Relaxed structures: Ta3WN4

Biaxial strain was applied to Ta3WN4 in the (010) plane. Positive strain is tensile. Indices refer to the conventional cell of the ordered crystal (Imm2). On the hexagonal axes of the simpler crystal in which Ta and W aren't told apart, (010) is of the type {0001}. The atoms and the rest of the lattice relaxed, so that the only stress is the imposed one.

Ta3WN4 (Imm2), -2% biaxial strain in the (010) plane, relaxed in r2SCAN (VASP):
{"group": "Imm2", "cell": {"a": 2.872, "b": 11.622, "c": 4.957}, "sites": [["N", "4d", 0, 0.1237, 0.6672], ["N", "4d", 0, 0.3765, 0.666], ["Ta", "2b", 0, 0.5, 0.9995], ["Ta", "4d", 0, 0.2499, 0], ["W", "2a", 0, 0, 0.0007]]}

Ta3WN4 (Imm2), -2% biaxial strain in the (010) plane, relaxed in PBEsol (VASP):
{"group": "Imm2", "cell": {"a": 2.856, "b": 11.566, "c": 4.934}, "sites": [["N", "4d", 0, 0.1237, 0.3324], ["N", "4d", 0, 0.3766, 0.3343], ["Ta", "2b", 0, 0.5, 0.0004], ["Ta", "4d", 0, 0.25, 0], ["W", "2a", 0, 0, 0.9995]]}

Ta3WN4 (Imm2), -1% biaxial strain in the (010) plane, relaxed in r2SCAN (VASP):
{"group": "Imm2", "cell": {"a": 2.901, "b": 11.566, "c": 5.007}, "sites": [["N", "4d", 0, 0.1237, 0.667], ["N", "4d", 0, 0.3764, 0.6662], ["Ta", "2b", 0, 0.5, 0.9996], ["Ta", "4d", 0, 0.2498, 0], ["W", "2a", 0, 0, 0.0006]]}

Ta3WN4 (Imm2), -1% biaxial strain in the (010) plane, relaxed in PBEsol (VASP):
{"group": "Imm2", "cell": {"a": 2.885, "b": 11.507, "c": 4.984}, "sites": [["N", "4d", 0, 0.1238, 0.6674], ["N", "4d", 0, 0.3766, 0.6659], ["Ta", "2b", 0, 0.5, 0.9997], ["Ta", "4d", 0, 0.2499, 0], ["W", "2a", 0, 0, 0.0004]]}

Ta3WN4 (Imm2), +1% biaxial strain in the (010) plane, relaxed in r2SCAN (VASP):
{"group": "Imm2", "cell": {"a": 2.96, "b": 11.458, "c": 5.108}, "sites": [["N", "4d", 0, 0.1238, 0.3336], ["N", "4d", 0, 0.3763, 0.3332], ["Ta", "2b", 0, 0.5, 0], ["Ta", "4d", 0, 0.2495, 0.9999], ["W", "2a", 0, 0, 0.9997]]}

Ta3WN4 (Imm2), +1% biaxial strain in the (010) plane, relaxed in PBEsol (VASP):
{"group": "Imm2", "cell": {"a": 2.943, "b": 11.393, "c": 5.085}, "sites": [["N", "4d", 0, 0.1239, 0.3331], ["N", "4d", 0, 0.3764, 0.3336], ["Ta", "2b", 0, 0.5, 0], ["Ta", "4d", 0, 0.2497, 0], ["W", "2a", 0, 0, 0.9999]]}

Ta3WN4 (Imm2), +2% biaxial strain in the (010) plane, relaxed in r2SCAN (VASP):
{"group": "Imm2", "cell": {"a": 2.989, "b": 11.407, "c": 5.159}, "sites": [["N", "4d", 0, 0.1239, 0.666], ["N", "4d", 0, 0.3762, 0.6671], ["Ta", "2b", 0, 0.5, 0.0002], ["Ta", "4d", 0, 0.2494, 0.0001], ["W", "2a", 0, 0, 0.0001]]}

Ta3WN4 (Imm2), +2% biaxial strain in the (010) plane, relaxed in PBEsol (VASP):
{"group": "Imm2", "cell": {"a": 2.973, "b": 11.34, "c": 5.135}, "sites": [["N", "4d", 0, 0.124, 0.6666], ["N", "4d", 0, 0.3764, 0.6667], ["Ta", "2b", 0, 0.5, 0.0002], ["Ta", "4d", 0, 0.2496, 0], ["W", "2a", 0, 0, 0]]}

Ta3WN4 (Imm2), +2% biaxial strain in the (010) plane, other dimensions held, relaxed in r2SCAN (VASP):
{"group": "Imm2", "cell": {"a": 2.989, "b": 11.511, "c": 5.159}, "sites": [["N", "4d", 0, 0.1238, 0.6661], ["N", "4d", 0, 0.3762, 0.667], ["Ta", "2b", 0, 0.5, 0], ["Ta", "4d", 0, 0.2494, 0.0001], ["W", "2a", 0, 0, 0.0002]]}

Ta3WN4 (Imm2), +2% biaxial strain in the (010) plane, other dimensions held, relaxed in PBEsol (VASP):
{"group": "Imm2", "cell": {"a": 2.973, "b": 11.449, "c": 5.135}, "sites": [["N", "4d", 0, 0.1239, 0.6667], ["N", "4d", 0, 0.3764, 0.6666], ["Ta", "2b", 0, 0.5, 0], ["Ta", "4d", 0, 0.2496, 0], ["W", "2a", 0, 0, 0.0001]]}
